CrWNi10 (Cm)

This crystal was derived from CrCo5 (Amm2) by replacing 50% of the Cr by W in an ordered pattern, then replacing Co by Ni.

Our DFT code relaxed the cell in PBEsol, with our DFT code's soft PAW datasets, plane waves to 420 eV, Gaussian smearing of 0.1 eV. That geometry also served for the hybrid HSE06 (our DFT code). A copy was also relaxed with the machine-learned potential PET-OMat-S.

Computing times, on virtual CPUs of a shared AMD EPYC server
Method | k-points | One run
PBEsol (our DFT code) | 8×8×5 | 2.1 min on 4 CPUs
r2SCAN (VASP) | 8×8×5 | not given
mBEEF (VASP) | 8×8×5 | not given
HSE06 (our DFT code) | 8×8×5 | 7.2 min on 16 CPUs
PET-OMat-S | n/a | under 1 s on 1 CPU
One run is the wall time to compute the 12-atom cell from scratch, at fixed geometry with those k-points, plus any analysis of its bands, orbitals and charges, which differs between methods.

HSE06 tends to make a metal's bands too wide and its moments too large, so a GGA is often nearer to measurement. Bulk CrWNi10 was computed with parallel spins. At its relaxed geometry under PBEsol, one antiparallel start ends within 15 meV per magnetic atom, so the true order is left open.

The crystal is monoclinic (Cm). Its primitive cell in POSCAR format:
CrWNi10
1.0
4.0457 2.4915 0.0001
-4.0457 2.4915 0.0001
0 -1.2456 6.4583
W Cr Ni
1 1 10
Direct
0.999 0.999 0.9958
0.4995 0.4995 0.9978
0.8314 0.8314 0.3359
0.3364 0.3364 0.3348
0.1667 0.1667 0.6632
0.6651 0.6651 0.6638
0.1994 0.6907 0.7802
0.6907 0.1994 0.7802
0.0302 0.5306 0.1221
0.5306 0.0302 0.1221
0.3614 0.8626 0.448
0.8626 0.3614 0.448

Method | Formation energy (eV/atom) | Spin moment per atom (μB) | Volume per atom (Å³) | Bulk modulus (GPa)
PBEsol | 0.003 | 0.17 | 10.85 | n/a
HSE06 | n/a | 0.86 | n/a | n/a
PET-OMat-S | 0.013 | n/a | 11.24 | 207

It has no band gap in PBEsol, and the states at the Fermi level are mainly Ni d. It has none in HSE06 either. With 11×11×7 k-points in place of 8×8×5, PBEsol gives a spin moment per atom of 0.20 μB.

At 0 K, PET-OMat-S finds no imaginary vibration in a supercell of 48 atoms.